Relaxed structures: CaZnO2

Biaxial strain was applied to CaZnO2 in the (001) plane. Positive strain is tensile. Indices refer to the conventional cell of the ordered crystal (P-4m2). The atoms and the rest of the lattice relaxed, so that the only stress is the imposed one.

CaZnO2 (P-4m2), -1.5% biaxial strain in the (001) plane, relaxed in PBEsol:
{"group": "P-4m2", "cell": {"a": 3.762, "c": 3.711}, "sites": [["Ca", "1c", 0.5, 0.5, 0.5], ["O", "2g", 0, 0.5, 0.1805], ["Zn", "1a", 0, 0, 0]]}

CaZnO2 (P-4m2), -0.75% biaxial strain in the (001) plane, relaxed in PBEsol:
{"group": "P-4m2", "cell": {"a": 3.791, "c": 3.618}, "sites": [["Ca", "1c", 0.5, 0.5, 0.5], ["O", "2g", 0, 0.5, 0.1741], ["Zn", "1a", 0, 0, 0]]}

CaZnO2 (P-4m2), +0.75% biaxial strain in the (001) plane, relaxed in PBEsol:
{"group": "P-4m2", "cell": {"a": 3.848, "c": 3.472}, "sites": [["Ca", "1c", 0.5, 0.5, 0.5], ["O", "2g", 0, 0.5, 0.1615], ["Zn", "1a", 0, 0, 0]]}

CaZnO2 (P-4m2), +1.5% biaxial strain in the (001) plane, relaxed in PBEsol:
{"group": "P-4m2", "cell": {"a": 3.877, "c": 3.417}, "sites": [["Ca", "1c", 0.5, 0.5, 0.5], ["O", "2g", 0, 0.5, 0.1557], ["Zn", "1a", 0, 0, 0]]}

CaZnO2 (P-4m2), +1.5% biaxial strain in the (001) plane, other dimensions held, relaxed in PBEsol:
{"group": "P-4m2", "cell": {"a": 3.877, "c": 3.538}, "sites": [["Ca", "1c", 0.5, 0.5, 0.5], ["O", "2g", 0, 0.5, 0.166], ["Zn", "1a", 0, 0, 0]]}
